Relaxed structures: PbCdSeTe

One point defect at a time was put into strained PbCdSeTe: Te vacancy; Se-on-Te antisite; Pb vacancy. The perfect cell has 28 atoms. Its lattice was held, and the atoms relaxed.

PbCdSeTe (R3m), under +3% of biaxial strain in the (0001) plane (on the ordered crystal's own axes), relaxed in LDA (CP2K):
{"group": "R3m", "cell": {"a": 4.401, "c": 19.701}, "sites": [["Cd", "3a", 0, 0, 0.7451], ["Pb", "3a", 0, 0, 0.2563], ["Se", "3a", 0, 0, 0.0061], ["Te", "3a", 0, 0, 0.4925]]}

A neutral Te vacancy in PbCdSeTe (R3m), under +3% of biaxial strain in the (0001) plane (on the ordered crystal's own axes), 28-atom cell, relaxed in PBEsol (VASP):
{"group": "R3", "cell": {"a": 11.644, "c": 20.202}, "sites": [["Cd", "3a", 0, 0, 0.6091], ["Cd", "9b", 0.0523, 0.7997, 0.2598], ["Cd", "9b", 0.1361, 0.4297, 0.6059], ["Pb", "3a", 0, 0, 0.1126], ["Pb", "9b", 0.0523, 0.8146, 0.7823], ["Pb", "9b", 0.1829, 0.4704, 0.1036], ["Se", "3a", 0, 0, 0.8667], ["Se", "9b", 0.0579, 0.8213, 0.5297], ["Se", "9b", 0.1554, 0.4365, 0.8718], ["Te", "9b", 0.0415, 0.8032, 0.0169], ["Te", "9b", 0.1442, 0.4221, 0.3508]]}

A neutral Te vacancy in PbCdSeTe (R3m), under +3% of biaxial strain in the (0001) plane (on the ordered crystal's own axes), 28-atom cell, relaxed in LDA (CP2K):
{"group": "R3", "cell": {"a": 11.644, "c": 19.701}, "sites": [["Cd", "3a", 0, 0, 0.6099], ["Cd", "9b", 0.0535, 0.8022, 0.2614], ["Cd", "9b", 0.1352, 0.4304, 0.6058], ["Pb", "3a", 0, 0, 0.1128], ["Pb", "9b", 0.0492, 0.8121, 0.7832], ["Pb", "9b", 0.186, 0.474, 0.1022], ["Se", "3a", 0, 0, 0.8651], ["Se", "9b", 0.0565, 0.8223, 0.5281], ["Se", "9b", 0.1581, 0.4371, 0.8715], ["Te", "9b", 0.0389, 0.8026, 0.0173], ["Te", "9b", 0.1441, 0.424, 0.3517]]}

A neutral Se-on-Te antisite in PbCdSeTe (R3m), under +3% of biaxial strain in the (0001) plane (on the ordered crystal's own axes), 28-atom cell, relaxed in PBEsol (VASP):
{"group": "R3", "cell": {"a": 11.644, "c": 20.202}, "sites": [["Cd", "3a", 0, 0, 0.6026], ["Cd", "9b", 0.044, 0.8211, 0.2737], ["Cd", "9b", 0.1413, 0.426, 0.6025], ["Pb", "3a", 0, 0, 0.1112], ["Pb", "9b", 0.0471, 0.8086, 0.7806], ["Pb", "9b", 0.1488, 0.4353, 0.1119], ["Se", "3a", 0, 0, 0.3531], ["Se", "3a", 0, 0, 0.862], ["Se", "9b", 0.052, 0.8145, 0.5296], ["Se", "9b", 0.1439, 0.4369, 0.8644], ["Te", "9b", 0.0479, 0.8074, 0.0116], ["Te", "9b", 0.1454, 0.4276, 0.3494]]}

A neutral Se-on-Te antisite in PbCdSeTe (R3m), under +3% of biaxial strain in the (0001) plane (on the ordered crystal's own axes), 28-atom cell, relaxed in LDA (CP2K):
{"group": "R3", "cell": {"a": 11.644, "c": 19.701}, "sites": [["Cd", "3a", 0, 0, 0.603], ["Cd", "9b", 0.0439, 0.822, 0.2738], ["Cd", "9b", 0.1411, 0.4259, 0.6028], ["Pb", "3a", 0, 0, 0.1112], ["Pb", "9b", 0.046, 0.8083, 0.7812], ["Pb", "9b", 0.1494, 0.4362, 0.1123], ["Se", "3a", 0, 0, 0.3542], ["Se", "3a", 0, 0, 0.8607], ["Se", "9b", 0.0537, 0.817, 0.5284], ["Se", "9b", 0.1445, 0.4392, 0.8631], ["Te", "9b", 0.0476, 0.8063, 0.0114], ["Te", "9b", 0.1455, 0.4278, 0.3506]]}

A neutral Pb vacancy in PbCdSeTe (R3m), under +3% of biaxial strain in the (0001) plane (on the ordered crystal's own axes), 28-atom cell, relaxed in PBEsol (VASP):
{"group": "R3", "cell": {"a": 11.644, "c": 20.202}, "sites": [["Cd", "3a", 0, 0, 0.7431], ["Cd", "9b", 0.0489, 0.8082, 0.4123], ["Cd", "9b", 0.1394, 0.4286, 0.7462], ["Pb", "9b", 0.052, 0.8104, 0.9246], ["Pb", "9b", 0.1427, 0.4257, 0.2536], ["Se", "3a", 0, 0, 0.0091], ["Se", "9b", 0.0457, 0.8153, 0.6715], ["Se", "9b", 0.1216, 0.419, 0.0097], ["Te", "3a", 0, 0, 0.4855], ["Te", "9b", 0.0413, 0.7986, 0.1547], ["Te", "9b", 0.1481, 0.4361, 0.4961]]}

A neutral Pb vacancy in PbCdSeTe (R3m), under +3% of biaxial strain in the (0001) plane (on the ordered crystal's own axes), 28-atom cell, relaxed in LDA (CP2K):
{"group": "R3", "cell": {"a": 11.644, "c": 19.701}, "sites": [["Cd", "3a", 0, 0, 0.7436], ["Cd", "9b", 0.054, 0.809, 0.4134], ["Cd", "9b", 0.1409, 0.4288, 0.7464], ["Pb", "9b", 0.05, 0.8096, 0.9254], ["Pb", "9b", 0.1431, 0.4281, 0.2536], ["Se", "3a", 0, 0, 0.0092], ["Se", "9b", 0.044, 0.8158, 0.6701], ["Se", "9b", 0.1151, 0.415, 0.0079], ["Te", "3a", 0, 0, 0.4821], ["Te", "9b", 0.0416, 0.797, 0.1554], ["Te", "9b", 0.148, 0.4379, 0.4975]]}
